Cubic KLaZrRuO6 from first principles

This crystal was modelled from KLaHfTiO6 (F-43m) by replacing Ti by Ru, then replacing Hf by Zr.

Method
We optimised the atoms and lattice with plane-wave PBEsol in VASP, keeping the symmetry. For comparison we relaxed it with the machine-learned potential MACE-MPA-0.

Computing times, on virtual CPUs of a shared server
Method | k-points | One run
PBEsol (VASP) | 7×7×7 | 3.8 min on 2 CPUs
r2SCAN (VASP) | 7×7×7 | 5.9 min on 2 CPUs
MACE-MPA-0 | n/a | under 1 s on 1 CPU
One run is the wall time to compute the 10-atom cell from scratch, at fixed geometry with those k-points, plus any analysis of its bands, orbitals and charges, which differs between methods.

A machine-learned potential finds that this structure, once disturbed, distorts and gains at least 29 meV per atom. The density of states is a broadened average over interpolated bands, and can be 20% or more from the value at the Fermi level itself. PBEsol often misses the gap of magnetic compounds like this one. Bulk KLaZrRuO6 was computed with parallel spins. At its relaxed geometry under PBEsol, one antiparallel start ends about 70 meV per magnetic atom higher, and no other order was tried.

Structure
data_KLaZrRuO6
_symmetry_space_group_name_H-M 'F-43m'
_symmetry_Int_Tables_number 216
_cell_length_a 8
_cell_length_b 8
_cell_length_c 8
_cell_angle_alpha 90
_cell_angle_beta 90
_cell_angle_gamma 90
loop_
_atom_site_label
_atom_site_fract_x
_atom_site_fract_y
_atom_site_fract_z
O1 0 0 0.2561
K1 0.25 0.25 0.25
Ru1 0 0 0.5
La1 0.25 0.25 0.75
Zr1 0 0 0

Properties
Property | PBEsol | MACE-MPA-0
Formation energy (eV/atom) | −2.512 | −2.515
Spin moment per atom (μB) | 0.20 | n/a
Volume per atom (Å³) | 12.80 | 13.42
Density of states at E_F (states/eV per atom) | 0.27 | n/a

It has no band gap in PBEsol, and the states at the Fermi level are mainly Ru d and O p.

Stability
At 0 K, MACE-MPA-0 finds it unstable, with imaginary vibration at the zone centre (down to 185i cm⁻¹).